Relaxed structures: Al3B5N8

In Al3B5N8, every Al atom was replaced by Sc, In or Sb. Each began in the structure of Al3B5N8, and the atoms and the lattice relaxed within its symmetry.

Al3B5N8 (P3m1), unstable to distortion according to a learned potential, relaxed in PBE+D3(BJ) (VASP):
{"group": "P3m1", "cell": {"a": 2.619, "c": 26.224}, "sites": [["Al", "1a", 0, 0, 0.1593], ["Al", "1a", 0, 0, 0.8266], ["Al", "1a", 0, 0, 0.922], ["B", "1a", 0, 0, 0.0539], ["B", "1a", 0, 0, 0.302], ["B", "1a", 0, 0, 0.4299], ["B", "1a", 0, 0, 0.5579], ["B", "1a", 0, 0, 0.686], ["N", "1b", "1/3", "2/3", 0.1893], ["N", "1b", "1/3", "2/3", 0.4301], ["N", "1b", "1/3", "2/3", 0.6861], ["N", "1b", "1/3", "2/3", 0.9655], ["N", "1c", "2/3", "1/3", 0.0596], ["N", "1c", "2/3", "1/3", 0.3025], ["N", "1c", "2/3", "1/3", 0.5581], ["N", "1c", "2/3", "1/3", 0.8711]]}

Sc3B5N8 (P3m1), unstable to distortion according to a learned potential, relaxed in PBE+D3(BJ) (VASP):
{"group": "P3m1", "cell": {"a": 2.67, "c": 25.69}, "sites": [["B", "1a", 0, 0, 0.038], ["B", "1a", 0, 0, 0.2941], ["B", "1a", 0, 0, 0.4246], ["B", "1a", 0, 0, 0.5547], ["B", "1a", 0, 0, 0.685], ["N", "1b", "1/3", "2/3", 0.1863], ["N", "1b", "1/3", "2/3", 0.4251], ["N", "1b", "1/3", "2/3", 0.6852], ["N", "1b", "1/3", "2/3", 0.9975], ["N", "1c", "2/3", "1/3", 0.0708], ["N", "1c", "2/3", "1/3", 0.2951], ["N", "1c", "2/3", "1/3", 0.5552], ["N", "1c", "2/3", "1/3", 0.8839], ["Sc", "1a", 0, 0, 0.1327], ["Sc", "1a", 0, 0, 0.8294], ["Sc", "1a", 0, 0, 0.9423]]}

In3B5N8 (P3m1), unstable to distortion according to a learned potential, relaxed in PBE+D3(BJ) (VASP):
{"group": "P3m1", "cell": {"a": 2.652, "c": 29.872}, "sites": [["B", "1a", 0, 0, 0.0538], ["B", "1a", 0, 0, 0.3303], ["B", "1a", 0, 0, 0.4426], ["B", "1a", 0, 0, 0.5548], ["B", "1a", 0, 0, 0.6664], ["In", "1a", 0, 0, 0.1711], ["In", "1a", 0, 0, 0.7886], ["In", "1a", 0, 0, 0.9053], ["N", "1b", "1/3", "2/3", 0.2277], ["N", "1b", "1/3", "2/3", 0.443], ["N", "1b", "1/3", "2/3", 0.6667], ["N", "1b", "1/3", "2/3", 0.9587], ["N", "1c", "2/3", "1/3", 0.0551], ["N", "1c", "2/3", "1/3", 0.3309], ["N", "1c", "2/3", "1/3", 0.5552], ["N", "1c", "2/3", "1/3", 0.85]]}

Sb3B5N8 (P3m1), unstable to distortion according to a learned potential, relaxed in PBE+D3(BJ) (VASP):
{"group": "P3m1", "cell": {"a": 2.752, "c": 28.721}, "sites": [["B", "1a", 0, 0, 0.0521], ["B", "1a", 0, 0, 0.3233], ["B", "1a", 0, 0, 0.4404], ["B", "1a", 0, 0, 0.557], ["B", "1a", 0, 0, 0.6735], ["N", "1b", "1/3", "2/3", 0.22], ["N", "1b", "1/3", "2/3", 0.4409], ["N", "1b", "1/3", "2/3", 0.6736], ["N", "1b", "1/3", "2/3", 0.9498], ["N", "1c", "2/3", "1/3", 0.0526], ["N", "1c", "2/3", "1/3", 0.3239], ["N", "1c", "2/3", "1/3", 0.5575], ["N", "1c", "2/3", "1/3", 0.8588], ["Sb", "1a", 0, 0, 0.1767], ["Sb", "1a", 0, 0, 0.7916], ["Sb", "1a", 0, 0, 0.9083]]}

Sb3B5N8 (P3m1), held on the lattice of Al3B5N8, relaxed in PBE+D3(BJ) (VASP):
{"group": "P3m1", "cell": {"a": 2.619, "c": 26.225}, "sites": [["B", "1a", 0, 0, 0.0565], ["B", "1a", 0, 0, 0.3282], ["B", "1a", 0, 0, 0.44], ["B", "1a", 0, 0, 0.5516], ["B", "1a", 0, 0, 0.6634], ["N", "1b", "1/3", "2/3", 0.2301], ["N", "1b", "1/3", "2/3", 0.4407], ["N", "1b", "1/3", "2/3", 0.6633], ["N", "1b", "1/3", "2/3", 0.959], ["N", "1c", "2/3", "1/3", 0.0579], ["N", "1c", "2/3", "1/3", 0.3291], ["N", "1c", "2/3", "1/3", 0.5522], ["N", "1c", "2/3", "1/3", 0.8562], ["Sb", "1a", 0, 0, 0.1796], ["Sb", "1a", 0, 0, 0.7816], ["Sb", "1a", 0, 0, 0.9107]]}
